Relaxed structures: LaNi2P2

In LaNi2P2, every La atom was replaced by Ca or Y. Each began in the structure of LaNi2P2, and the atoms and the lattice relaxed within its symmetry.

LaNi2P2 (I4/mmm), relaxed in PBE (CP2K):
{"group": "I4/mmm", "cell": {"a": 4.013, "c": 9.773}, "sites": [["La", "2a", 0, 0, 0], ["Ni", "4d", 0, 0.5, 0.25], ["P", "4e", 0, 0, 0.3668]]}

CaNi2P2 (I4/mmm), relaxed in PBE (CP2K):
{"group": "I4/mmm", "cell": {"a": 3.936, "c": 9.37}, "sites": [["Ca", "2a", 0, 0, 0], ["Ni", "4d", 0, 0.5, 0.25], ["P", "4e", 0, 0, 0.3754]]}

YNi2P2 (I4/mmm), relaxed in PBE (CP2K):
{"group": "I4/mmm", "cell": {"a": 3.889, "c": 9.402}, "sites": [["Ni", "4d", 0, 0.5, 0.25], ["P", "4e", 0, 0, 0.3765], ["Y", "2a", 0, 0, 0]]}

CaNi2P2 (I4/mmm), held on the lattice of LaNi2P2, relaxed in PBEsol (VASP):
{"group": "I4/mmm", "cell": {"a": 3.961, "c": 9.503}, "sites": [["Ca", "2a", 0, 0, 0], ["Ni", "4d", 0, 0.5, 0.25], ["P", "4e", 0, 0, 0.3722]]}

CaNi2P2 (I4/mmm), held on the lattice of LaNi2P2, relaxed in PBE (CP2K):
{"group": "I4/mmm", "cell": {"a": 4.013, "c": 9.774}, "sites": [["Ca", "2a", 0, 0, 0], ["Ni", "4d", 0, 0.5, 0.25], ["P", "4e", 0, 0, 0.3696]]}
